Relaxed structures: CuInAl4S8

One point defect at a time was put into CuInAl4S8: Cu-on-S antisite (next to 2 Al, 1 Cu and 1 In); S vacancy (next to 3 Al and 1 In); S vacancy (next to 4 Al). The perfect cell has 28 atoms. Its lattice was held, and the atoms relaxed.

A neutral Cu-on-S antisite (next to 2 Al, 1 Cu and 1 In) in CuInAl4S8 (R3m), 28-atom cell, relaxed in PBE (VASP):
28
Lattice="5.0528 3.6155 3.5871 -5.0528 -3.6155 3.5871 10.2674 -7.231 0" pbc="T T T"
In 10.247 -7.135 0.068
Al 7.657 -5.44 1.656
S 0.152 -2.134 1.688
S 10.079 -5.229 1.752
Al 2.728 -2.028 1.798
S 5.251 -5.444 1.91
S 5.073 -1.88 1.873
Al 4.963 -0.062 3.27
S 2.582 -0.197 3.439
S 2.699 -7.384 3.534
Al 5.088 -7.277 3.479
S 7.63 -7.153 3.538
Cu 11.513 -5.465 3.534
S -2.348 -3.923 3.463
Al -1.319 -1.851 3.45
S 7.56 0.024 3.499
S 7.665 -3.774 3.609
S 2.694 -3.583 3.562
S 12.745 -3.524 3.568
Al 9.042 -1.931 3.616
Cu 1.492 -5.49 3.743
In 5.28 -2.99 4.424
Al 2.386 -1.906 5.099
S 5.282 -5.479 5.301
S 0.036 -1.877 5.334
Al 7.792 -5.495 5.437
S 10.168 -5.368 5.397
Cu 4.739 -0.854 5.814

A neutral S vacancy (next to 3 Al and 1 In) in CuInAl4S8 (R3m), 28-atom cell, relaxed in PBE (VASP):
27
Lattice="5.0528 3.6155 3.5871 -5.0528 -3.6155 3.5871 10.2674 -7.231 0" pbc="T T T"
S 10.19 -5.517 1.619
Al 7.907 -5.471 1.671
S 0.135 -1.821 1.665
S 5.262 -5.534 1.834
Al 2.595 -1.621 2.022
S 5.01 -1.508 1.965
S 7.586 -7.126 3.503
Cu 11.152 -4.978 3.518
In 5.054 -3.578 3.514
S 12.744 -3.45 3.507
Al -1.336 -1.803 3.475
Al 5.123 -7.463 3.647
S 2.725 -7.305 3.65
S -2.587 -3.768 3.596
S 7.679 -3.766 3.562
Al 8.945 -1.826 3.585
S 7.596 0.158 3.684
Cu 1.479 -5.366 3.848
S 2.494 -3.308 3.751
S 2.713 -0.046 3.775
Al 5.121 -0.205 3.945
S 5.243 -5.509 5.291
S 10.073 -5.361 5.404
Al 7.709 -5.315 5.502
S 5.239 -1.85 5.515
Al 2.964 -1.748 5.475
In -0.34 -0.634 6.056

A neutral S vacancy (next to 4 Al) in CuInAl4S8 (R3m), 28-atom cell, relaxed in PBE (VASP):
27
Lattice="5.0528 3.6155 3.5871 -5.0528 -3.6155 3.5871 10.2674 -7.231 0" pbc="T T T"
Al 7.784 -5.337 1.589
S 10.142 -5.344 1.725
S 0.162 -1.954 1.741
S 5.346 -5.591 1.895
Al 2.609 -1.783 1.879
S 4.999 -1.709 1.856
Al 4.969 -7.352 3.587
S 2.626 -7.229 3.587
Cu 11.509 -5.407 3.587
Cu 1.238 -5.289 3.587
S 7.729 -3.885 3.587
S -2.438 -3.815 3.587
S 2.56 -3.454 3.587
In 5.08 -3.541 3.587
S 12.765 -3.468 3.587
Al 8.985 -1.88 3.587
Al -1.448 -1.536 3.587
S 2.603 -0.078 3.587
Al 5.016 -0.061 3.587
S 7.645 -0.007 3.587
In 5.09 3.563 3.587
S 5.346 -5.591 5.28
Al 2.609 -1.783 5.296
S 4.999 -1.709 5.318
S 10.142 -5.344 5.449
S 0.162 -1.954 5.433
Al 7.784 -5.337 5.586
